ZrIrAgAl (F-43m)

This crystal was modelled from ZrIrCuAl (F-43m) by replacing Cu by Ag.

Structure relaxed by PBEsol in our DFT code. Relaxed separately: the hybrid HSE06 (our DFT code), the machine-learned potential SevenNet-l3i5 and mBEEF (VASP).

Computing times, on virtual CPUs of a shared AMD EPYC server
Method | k-points | One run
PBEsol (our DFT code) | 11×11×11 | 28 s on 1 CPU
mBEEF (VASP) | 11×11×11 | not given
r2SCAN (our DFT code) | 11×11×11 | 20 s on 1 CPU
HSE06 (our DFT code) | 9×9×9 | 49 s on 4 CPUs
HSE12s (our DFT code) | 9×9×9 | 51 s on 4 CPUs
RPA@r2SCAN (VASP) | n/a | not given
SevenNet-l3i5 | n/a | under 1 s on 1 CPU
One run is the wall time to compute the 4-atom cell from scratch, at fixed geometry with those k-points, plus any analysis of its bands, orbitals and charges, which differs between methods. The RPA's time for a cell covers about twenty starts of its program, on the primitive cell and several k-meshes, which count as one run.

PBEsol: This metal's shear constants change too much with the k-mesh or smearing to give. The Fermi velocity is from interpolated bands, which at times puts it 10 to 20% too low. HSE06 tends to make a metal's bands too wide and its moments too large, so a GGA is often nearer to measurement. mBEEF is a meta-GGA that was fitted to molecules, solids and adsorption together. The density of states is a broadened average over interpolated bands, and can be 20% or more from the value at the Fermi level itself.

The crystal is cubic (F-43m). Its primitive cell in POSCAR format:
ZrIrAgAl
1.0
0 3.2096 3.2096
3.2096 0 3.2096
3.2096 3.2096 0
Al Ag Zr Ir
1 1 1 1
Direct
0.5 0.5 0.5
0.25 0.25 0.25
0 0 0
0.75 0.75 0.75

Property | Method and value
Formation energy (eV/atom) | PBEsol gives −0.526, HSE06 gives −0.599, SevenNet-l3i5 gives −0.524, mBEEF gives −0.611
Volume per atom (Å³) | PBEsol gives 16.53, HSE06 gives 16.75, SevenNet-l3i5 gives 16.83, mBEEF gives 16.50
Bulk modulus (GPa) | PBEsol gives 174
Density of states at E_F (states/eV per atom) | PBEsol gives 0.70, HSE06 gives 0.59, mBEEF gives 0.64
Highest phonon at Γ (cm⁻¹) | PBEsol gives 243, HSE06 gives 242, SevenNet-l3i5 gives 224
Mean Fermi velocity (10⁵ m/s) | PBEsol gives 3.6, HSE06 gives 4.4, mBEEF gives 4.0

It has no band gap in PBEsol, and the states at the Fermi level are mainly Zr d, Ir d and Al p. It has none in HSE06 or HSE12s either.

At 0 K, PBEsol finds no imaginary vibration at the zone centre, though SevenNet-l3i5 finds it unstable against strain. The RPA's numerical error is about 5 meV per atom in a crystal with a clear gap and 15 in one without, or at times three times that, so it doesn't resolve smaller differences. In RPA@r2SCAN (VASP), at the PBEsol geometry and so with some strain energy, this crystal's formation energy from the elements is −0.528 eV/atom.